Relaxed structures: HfTi2VO8

One point defect at a time was put into HfTi2VO8: O vacancy (site 3 of 8); O vacancy (site 8 of 8); Ti vacancy (6-fold site). The perfect cell has 36 atoms. Its lattice was held, and the atoms relaxed.

HfTi2VO8 (Cm), spin-polarized, relaxed in HSE06:
{"group": "Cm", "cell": {"a": 12.32, "b": 3.826, "c": 6.566, "beta": 106.57}, "sites": [["Hf", "2a", 0.3021, 0.5, 0.7143], ["O", "2a", 0.062, 0, 0.3708], ["O", "2a", 0.1308, 0.5, 0.7046], ["O", "2a", 0.1401, 0, 0.9979], ["O", "2a", 0.2399, 0.5, 0.3447], ["O", "2a", 0.2579, 0, 0.6513], ["O", "2a", 0.362, 0, 0.3103], ["O", "2a", 0.3741, 0.5, 0.0251], ["O", "2a", 0.4446, 0.5, 0.6248], ["Ti", "2a", 0.0971, 0, 0.6925], ["Ti", "2a", 0.1942, 0, 0.2723], ["V", "2a", 0.3946, 0.5, 0.2915]]}

A neutral O vacancy (site 3 of 8) in HfTi2VO8 (Cm), 36-atom cell, spin-polarized, relaxed in HSE06:
35
Lattice="-1.9015 -3.826 6.2845 4.2584 1.913 6.3125 -6.1599 5.739 -0.028" pbc="T T T"
O -2.243 1.953 1.949
O -3.856 3.837 2.062
Ti -4.249 5.753 2.156
O 0.131 -0.109 2.299
O -1.878 3.848 3.916
O -1.876 -0.001 3.991
O -4.174 1.907 3.981
O -4.193 5.734 4.07
Ti -0.142 3.809 4.328
O 0.245 1.886 4.394
Hf -3.834 0.008 4.482
Ti -0.156 0.009 4.45
O -5.901 3.749 4.468
Hf 2.376 1.968 4.603
Hf -3.784 3.768 4.554
O -0.032 3.819 6.211
O -0.184 -0.001 6.275
O -3.487 0.057 6.414
O 2.653 1.938 6.426
O -3.557 3.718 6.377
Ti 0.15 3.797 7.943
Ti -0.032 0.018 8.039
V -3.758 0.033 8.093
V 2.425 1.865 8.243
V -3.814 3.846 8.17
O 1.897 -0.012 8.302
O -4.21 1.891 8.253
O 0.249 -1.944 8.383
O 0.305 1.921 8.457
O -1.778 3.88 8.48
O -1.86 0.048 8.632
O -3.781 3.808 10.243
Ti -1.969 3.849 10.237
O 0.012 0.017 10.351
O -1.654 2.024 10.782

A neutral O vacancy (site 3 of 8) in HfTi2VO8 (Cm), 36-atom cell, spin-polarized, relaxed in PBEsol:
35
Lattice="-1.903 -3.7976 6.3124 4.2507 1.8988 6.3372 -6.1537 5.6964 -0.0248" pbc="T T T"
V -1.784 -0.028 1.924
O -2.188 1.872 1.98
O -3.843 3.799 2.113
Ti -4.248 5.693 2.143
O 0.07 -0.078 2.201
O -1.878 -0.038 3.99
O -4.163 1.898 3.963
O -1.888 3.835 3.961
O -4.219 5.681 4.081
O 0.23 1.873 4.396
Ti -0.136 3.804 4.381
Hf -3.815 0.014 4.526
Ti -0.16 0.002 4.502
O -5.903 3.72 4.458
Hf 2.35 1.942 4.603
Hf -3.789 3.744 4.586
O -0.016 3.795 6.24
O -0.206 -0.007 6.314
O -3.545 0.065 6.432
O -3.621 3.753 6.442
O 2.583 1.865 6.461
Ti 0.153 3.77 7.997
Ti -0.043 0.025 8.101
V -3.716 0.029 8.178
V -3.782 3.832 8.237
O -4.191 1.927 8.296
O 1.943 -0.004 8.359
O -1.799 3.824 8.441
O 0.293 -1.908 8.458
O 0.344 1.9 8.498
O -1.872 0.05 8.652
Ti -1.98 3.812 10.245
O -3.804 3.775 10.305
O 0.012 0.018 10.385
O -1.662 2.003 10.803

A neutral O vacancy (site 3 of 8) in HfTi2VO8 (Cm), 36-atom cell, spin-polarized, relaxed in r2SCAN:
35
Lattice="-1.9122 -3.8216 6.3154 4.2578 1.9108 6.3361 -6.17 5.7323 -0.0207" pbc="T T T"
V -1.796 -0.021 1.93
O -2.222 1.876 1.979
O -3.86 3.819 2.099
Ti -4.25 5.738 2.146
O 0.097 -0.093 2.238
O -1.882 -0.028 4
O -4.179 1.908 4.002
O -1.89 3.851 3.952
O -4.216 5.721 4.076
O 0.234 1.881 4.405
Ti -0.143 3.82 4.368
Hf -3.828 0.009 4.521
Ti -0.163 0.004 4.493
O -5.918 3.745 4.479
Hf 2.363 1.957 4.61
Hf -3.795 3.769 4.579
O -0.04 3.808 6.246
O -0.206 0 6.312
O -3.525 0.049 6.426
O 2.618 1.887 6.45
O -3.614 3.794 6.423
Ti 0.127 3.785 7.993
Ti -0.047 0.028 8.093
V -3.747 0.021 8.157
V -3.822 3.857 8.222
O -4.215 1.924 8.281
O 0.259 -1.925 8.441
O 1.92 0.021 8.355
O 0.3 1.917 8.496
O -1.799 3.861 8.493
O -1.868 0.042 8.675
O -3.815 3.806 10.297
Ti -1.99 3.838 10.277
O 0.009 0.015 10.407
O -1.673 2.016 10.825

A neutral O vacancy (site 8 of 8) in HfTi2VO8 (Cm), 36-atom cell, spin-polarized, relaxed in HSE06:
35
Lattice="-1.9015 -3.826 6.2845 4.2584 1.913 6.3125 -6.1599 5.739 -0.028" pbc="T T T"
O -3.763 3.686 2.085
O 0.178 -0.129 2.386
O -1.825 3.604 3.773
O -1.829 0.134 3.908
O -4.255 1.893 4.043
O -4.154 5.758 4.2
Ti -0.045 -0.009 4.41
O 0.32 1.925 4.417
O -5.87 3.826 4.434
Ti -0.1 3.796 4.404
Hf -3.783 0.001 4.474
Hf -3.743 3.801 4.489
Hf 2.405 1.963 4.678
O -6.387 1.879 6.245
O -0.29 3.825 6.238
O -0.234 0.045 6.27
O -3.459 3.68 6.336
O -3.57 -0.205 6.454
O 2.612 2.32 6.527
Ti -0.037 0.017 8.001
Ti -6.192 1.929 7.978
Ti -0.24 3.817 8.016
V -3.64 0.212 8.122
V -3.819 3.828 8.128
O 1.897 -0.006 8.156
O -4.215 1.869 8.216
V 2.518 1.696 8.259
O 0.299 -1.922 8.368
O 0.401 2.028 8.452
O -1.833 0.158 8.58
O -1.887 3.878 8.588
O -3.776 3.824 10.218
O 0.045 0.011 10.321
O -1.628 1.91 10.719
Ti -2.031 3.822 10.708

A neutral O vacancy (site 8 of 8) in HfTi2VO8 (Cm), 36-atom cell, spin-polarized, relaxed in PBEsol:
35
Lattice="-1.903 -3.7976 6.3124 4.2507 1.8988 6.3372 -6.1537 5.6964 -0.0248" pbc="T T T"
O -3.793 3.698 2.126
O 0.097 -0.099 2.332
O -1.862 0.158 3.892
O -1.846 3.635 3.852
O -4.25 1.883 4.041
O -4.167 5.707 4.097
Ti -0.088 -0.001 4.417
Ti -6.284 1.895 4.438
O 0.305 1.908 4.414
O -5.881 3.798 4.415
Ti -0.108 3.787 4.437
Hf -3.777 -0.005 4.541
Hf -3.762 3.782 4.503
Hf 2.383 1.925 4.63
O -0.172 0.033 6.285
O -6.353 1.878 6.282
O -0.257 3.787 6.293
O -3.545 3.767 6.399
O -3.57 -0.201 6.466
O 2.575 2.156 6.544
Ti -0.028 0.036 8.048
Ti -6.178 1.876 8.045
Ti -0.229 3.789 8.075
V -3.628 0.208 8.189
V -3.81 3.787 8.173
O 1.975 -0.022 8.268
V 2.512 1.68 8.266
O -4.182 1.909 8.266
O 0.343 -1.899 8.475
O 0.448 1.99 8.476
O -1.824 0.12 8.611
O -1.931 3.79 8.598
O -3.781 3.801 10.262
O 0.059 0.01 10.367
O -1.633 1.892 10.762

A neutral O vacancy (site 8 of 8) in HfTi2VO8 (Cm), 36-atom cell, spin-polarized, relaxed in r2SCAN:
35
Lattice="-1.9122 -3.8216 6.3154 4.2578 1.9108 6.3361 -6.17 5.7323 -0.0207" pbc="T T T"
O -3.8 3.701 2.128
O 0.157 -0.109 2.383
O -1.842 3.637 3.84
O -1.852 0.17 3.916
O -4.266 1.896 4.058
O -4.153 5.752 4.182
Ti -0.066 0.012 4.419
O 0.32 1.923 4.441
O -5.887 3.822 4.441
Ti -0.107 3.809 4.442
Hf -3.792 -0.002 4.512
Hf -3.763 3.806 4.503
Hf 2.407 1.957 4.686
O -0.219 0.03 6.291
O -6.397 1.867 6.279
O -0.302 3.825 6.286
O -3.526 3.747 6.394
O -3.615 -0.194 6.453
O 2.609 2.273 6.552
Ti -0.033 0.03 8.041
Ti -6.204 1.89 8.033
Ti -0.252 3.809 8.07
O 1.931 -0.02 8.217
V -3.63 0.195 8.173
V -3.841 3.787 8.16
V 2.509 1.687 8.292
O -4.208 1.892 8.258
O 0.338 -1.928 8.43
O 0.394 2.01 8.474
O -1.835 0.109 8.614
O -1.934 3.829 8.616
O -3.799 3.842 10.254
O 0.05 0.008 10.367
O -1.649 1.902 10.752
Ti -2.051 3.826 10.768

A neutral Ti vacancy (6-fold site) in HfTi2VO8 (Cm), 36-atom cell, spin-polarized, relaxed in HSE06:
35
Lattice="-1.9015 -3.826 6.2845 4.2584 1.913 6.3125 -6.1599 5.739 -0.028" pbc="T T T"
V -1.54 0.096 1.776
O -2.237 1.635 1.849
O -3.702 3.759 2.059
O 0.056 0.082 2.317
O -2.025 -0.024 3.867
O -4.219 1.916 3.901
O -3.831 5.688 3.892
O -1.939 3.586 3.974
Hf -4.073 0.029 4.469
O 0.481 1.747 4.484
Ti -0.194 3.66 4.5
O -5.865 4.17 4.528
Ti -0.367 0.05 4.59
Hf -3.912 3.74 4.583
O -0.533 0.153 6.438
O -6.159 1.792 6.375
O 2.939 1.885 6.404
O -0.164 3.477 6.394
O -3.591 -0.142 6.466
O -3.672 3.77 6.554
V -3.735 0.111 8.131
Ti -0.243 0.052 8.136
O 1.948 0.272 8.105
Ti -0.013 3.737 8.091
V -3.4 4.434 8.145
O -3.941 1.725 8.196
Ti -6.001 2.014 8.186
O -1.78 4.595 8.177
O 0.253 -1.93 8.328
O -0.09 1.896 8.589
O -2.009 -0.19 8.666
O -3.735 3.9 9.716
O 0.072 -0.079 10.284
Hf 0.651 -1.953 10.724
O -1.759 1.563 10.927

A neutral Ti vacancy (6-fold site) in HfTi2VO8 (Cm), 36-atom cell, spin-polarized, relaxed in PBEsol:
35
Lattice="-1.903 -3.7976 6.3124 4.2507 1.8988 6.3372 -6.1537 5.6964 -0.0248" pbc="T T T"
V -1.717 0.124 1.888
O -2.14 1.79 1.903
O -3.751 3.791 2.008
O -0.032 0.001 2.271
O -1.935 -0.033 3.919
O -4.09 1.894 3.861
O -1.958 3.733 3.924
O -4.188 5.633 4.041
O 0.333 1.846 4.401
Hf -3.959 0.036 4.506
Ti -0.197 -0.022 4.515
Hf 2.407 1.843 4.531
Ti -0.196 3.746 4.484
O -5.93 3.914 4.528
Hf -3.924 3.697 4.653
O -0.277 0.064 6.394
O -6.199 1.933 6.357
O -0.12 3.621 6.365
O -3.573 -0.02 6.489
O 2.607 1.819 6.51
O -3.664 3.687 6.564
Ti -6.142 1.924 8.045
Ti -0.075 -0.021 8.14
Ti 0.04 3.776 8.12
V -3.685 0.219 8.192
O 2.027 0.047 8.267
O -4.01 1.858 8.261
V -3.496 4.11 8.309
O 0.265 -1.895 8.393
O -1.826 4.171 8.361
O 0.342 1.879 8.519
O -1.951 0.024 8.624
O -3.849 3.721 9.972
O 0.069 -0.047 10.329
O -1.684 1.697 10.849

A neutral Ti vacancy (6-fold site) in HfTi2VO8 (Cm), 36-atom cell, spin-polarized, relaxed in r2SCAN:
35
Lattice="-1.9122 -3.8216 6.3154 4.2578 1.9108 6.3361 -6.17 5.7323 -0.0207" pbc="T T T"
V -1.717 0.124 1.887
O -2.155 1.775 1.898
O -3.761 3.822 2.013
O -0.027 0.009 2.284
O -1.951 -0.044 3.908
O -4.111 1.905 3.884
O -1.96 3.739 3.928
O -4.142 5.68 3.999
O 0.357 1.847 4.412
Hf -3.989 0.032 4.502
Ti -0.213 -0.031 4.511
Hf 2.426 1.869 4.529
Ti -0.197 3.751 4.486
O -5.929 3.986 4.548
Hf -3.942 3.718 4.645
O -0.318 0.111 6.403
O -6.225 1.847 6.374
O -0.13 3.619 6.379
O -3.589 -0.021 6.495
O 2.639 1.831 6.508
O -3.679 3.705 6.567
Ti -0.102 0.006 8.121
Ti 0.024 3.798 8.114
O 2.008 0.058 8.238
V -3.699 0.222 8.192
Ti -6.156 1.955 8.172
O -4.02 1.853 8.278
V -3.488 4.176 8.294
O 0.225 -1.941 8.358
O -1.827 4.263 8.359
O 0.303 1.893 8.53
O -1.966 0.007 8.634
O -3.864 3.778 9.941
O 0.074 -0.054 10.333
O -1.696 1.679 10.874
